Ti5CoSb3 (P63/mcm)

The starting structure is Materials Project mp-1208267.

VASP relaxed the atoms and the lattice in PBE, with PBE PAW potentials (Ti_pv, Co, Sb), a 520 eV cutoff, Gaussian smearing of 0.1 eV and 4×4×5 k-points along the computed cell's own vectors. The spins are collinear and spin–orbit coupling is left out, so no moment has an orbital part. An atom's moment is the part within a sphere round it, so the atoms' moments needn't add up to the cell's.

Computing times, on virtual CPUs of a shared Intel Xeon server
Method | k-points | Work | Runs | Total CPU time
PBE (VASP) | 4×4×5 | 1 cell of 18 atoms, relaxed | 3 | 52 min
A total includes any relaxation, mostly from another method's geometry, and further runs for band edges, spin states, other properties or references, whose cells and meshes can differ.

The PBE formation energy is against the pure elements, each relaxed by the same method, and has no fitted corrections. In a test on known compounds, such values lay typically 0.05 eV per atom from measured enthalpies, and over 0.18 in one case of ten. It doesn't show whether the crystal is stable against other compounds.

Net spin moment of the 18-atom cell: PBE gives 0.00 μB
Formation energy: PBE gives −0.488 eV/atom
Volume: PBE gives 17.58 Å³ per atom

In PBE the state given has no atom with a moment of 0.1 μB or more, and no gap or one of under 0.1 eV. Its spins started with sizes of 2.5 μB on Co. The crystal was first relaxed from a start with parallel spins, and one other pattern of signs was then tried at that geometry. That ended with much the same moments as the first. An order that wasn't tried may lie lower. The relaxation kept the symmetry of the atoms and their starting spins. Any distortions of under 0.02 Å were then averaged out.

The crystal is hexagonal (P63/mcm). Its 18-atom cell in extended XYZ format, in Å:
18
Lattice="8.1862 0 0 -4.0931 7.0895 0 0 0 5.4522" pbc="T T T"
Ti -3.063 5.305 1.363
Ti -1.03 1.785 4.089
Ti 1.03 1.785 1.363
Ti 3.063 5.305 4.089
Ti 6.125 0 1.363
Ti 2.061 0 4.089
Ti 4.093 2.363 0
Ti 0 4.726 0
Ti 0 4.726 2.726
Ti 4.093 2.363 2.726
Co 0 0 0
Co 0 0 2.726
Sb -1.596 2.765 1.363
Sb -2.497 4.324 4.089
Sb 2.497 4.324 1.363
Sb 1.596 2.765 4.089
Sb 3.193 0 1.363
Sb 4.993 0 4.089

Spin moments in μB, in the same order of atoms:
PBE: 0.00 0.00 0.00 0.00 0.00 0.00 0.00 0.00 0.00 0.00 0.00 0.00 0.00 0.00 0.00 0.00 0.00 0.00